Relaxed structures: Si3N4

In Si3N4, one Si atom in 12 was replaced by Ge or Bi. All runs used one cell of 28 atoms, in which the atoms and the lattice relaxed.

Si3N4 (I-43d), relaxed in r2SCAN (VASP):
{"group": "I-43d", "cell": {"a": 6.442}, "sites": [["N", "16c", 0.0313, 0.4687, 0.5313], ["Si", "12a", 0, 0.25, 0.375]]}

Si3N4 (I-43d), relaxed in LAK (VASP):
{"group": "I-43d", "cell": {"a": 6.451}, "sites": [["N", "16c", 0.0319, 0.4681, 0.5319], ["Si", "12a", 0, 0.25, 0.375]]}

Ge substituting for Si in Si3N4 (I-43d), 1 in 12, relaxed in r2SCAN (VASP):
{"group": "P-4", "cell": {"a": 6.464, "c": 6.489}, "sites": [["Ge", "1d", 0.5, 0.5, 0.5], ["N", "4h", 0.033, 0.7834, 0.8455], ["N", "4h", 0.0332, 0.7198, 0.4071], ["N", "4h", 0.2188, 0.4687, 0.0967], ["N", "4h", 0.2702, 0.4675, 0.6645], ["Si", "1a", 0, 0, 0], ["Si", "2g", 0, 0.5, 0.2527], ["Si", "4h", 0.1201, 0.2488, 0.6272], ["Si", "4h", 0.2484, 0.6257, 0.8791]]}

Ge substituting for Si in Si3N4 (I-43d), 1 in 12, relaxed in LAK (VASP):
{"group": "P-4", "cell": {"a": 6.475, "c": 6.501}, "sites": [["Ge", "1d", 0.5, 0.5, 0.5], ["N", "4h", 0.0337, 0.7841, 0.8451], ["N", "4h", 0.0339, 0.7192, 0.4078], ["N", "4h", 0.2182, 0.468, 0.0962], ["N", "4h", 0.2702, 0.4668, 0.6655], ["Si", "1a", 0, 0, 0], ["Si", "2g", 0, 0.5, 0.2528], ["Si", "4h", 0.12, 0.2488, 0.6274], ["Si", "4h", 0.2482, 0.6257, 0.8792]]}

Bi substituting for Si in Si3N4 (I-43d), 1 in 12, spin-polarized, relaxed in r2SCAN (VASP):
{"group": "P-4", "cell": {"a": 6.54, "c": 6.65}, "sites": [["Bi", "1d", 0.5, 0.5, 0.5], ["N", "4h", 0.0414, 0.7222, 0.4107], ["N", "4h", 0.0414, 0.7924, 0.8498], ["N", "4h", 0.2201, 0.4686, 0.1061], ["N", "4h", 0.2343, 0.4638, 0.6909], ["Si", "1a", 0, 0, 0], ["Si", "2g", 0, 0.5, 0.2605], ["Si", "4h", 0.1038, 0.2463, 0.6344], ["Si", "4h", 0.243, 0.6272, 0.8909]]}

Bi substituting for Si in Si3N4 (I-43d), 1 in 12, spin-polarized, relaxed in LAK (VASP):
{"group": "P-4", "cell": {"a": 6.555, "c": 6.667}, "sites": [["Bi", "1d", 0.5, 0.5, 0.5], ["N", "4h", 0.042, 0.7931, 0.8495], ["N", "4h", 0.0421, 0.7216, 0.4116], ["N", "4h", 0.2195, 0.468, 0.1058], ["N", "4h", 0.2342, 0.4629, 0.6923], ["Si", "1a", 0, 0, 0], ["Si", "2g", 0, 0.5, 0.2606], ["Si", "4h", 0.1038, 0.2465, 0.635], ["Si", "4h", 0.2425, 0.6271, 0.8909]]}
